VFeP2S6 (C2)

The starting structure is that of VPS3 (C2/m), with 1/2 of the V replaced by Fe in one ordered arrangement.

The DFT code relaxed the cell in rVV10, with the DFT code's soft PAW datasets, plane waves to 420 eV, Gaussian smearing of 0.02 eV. That geometry also served for the hybrid HSE06 and r2SCAN+rVV10.

Computing times, on virtual CPUs of a shared Intel Xeon (Granite Rapids) server
Method | k-points | One run
rVV10 | 6×6×4 | 2.8 min on 2 CPUs
r2SCAN+rVV10 | 6×6×4 | 6.9 min on 1 CPU
HSE06 | 3×3×3 | 7 min on 2 CPUs
One run is the wall time to compute the 10-atom cell from scratch, at fixed geometry with those k-points, plus any analysis of its bands, orbitals and charges, which differs between methods.

The formation energy's elemental references include orthorhombic P and the S8 molecule. Bulk VFeP2S6 was computed with one antiparallel order, which can lower its symmetry. At its relaxed geometry under rVV10, the parallel order ends about 190 meV per magnetic atom higher, and no other order was tried. The geometry comes from the rVV10 functional, which tends to make lattice constants too large, by up to about 3%.

{"space_group": "C2 (No. 5)", "abc_angstrom": [5.847, 10.468, 6.645], "angles": [90, 106.61, 90], "sites": [["P", "4c", 0.0538, 0.9988, 0.1734], ["S", "4c", 0.2345, 0.4964, 0.243], ["S", "4c", 0.2473, 0.3318, 0.7481], ["S", "4c", 0.2469, 0.1673, 0.2516], ["V", "2a", 0, 0.3237, 0], ["Fe", "2a", 0, 0.6879, 0]]}

At 0 K, rVV10 finds no imaginary vibration at the zone centre.

Band gap (eV): rVV10 gives 0.36, HSE06 gives 2.32, r2SCAN+rVV10 gives 0.99
Formation energy (eV/atom): rVV10 gives −0.495
Spin moment per atom (μB): rVV10 gives 0.10, HSE06 gives 0.10, r2SCAN+rVV10 gives 0.10
Volume per atom (Å³): rVV10 gives 19.49

In rVV10 the valence edge is mainly Fe d and V d; the conduction edge is mainly Fe d.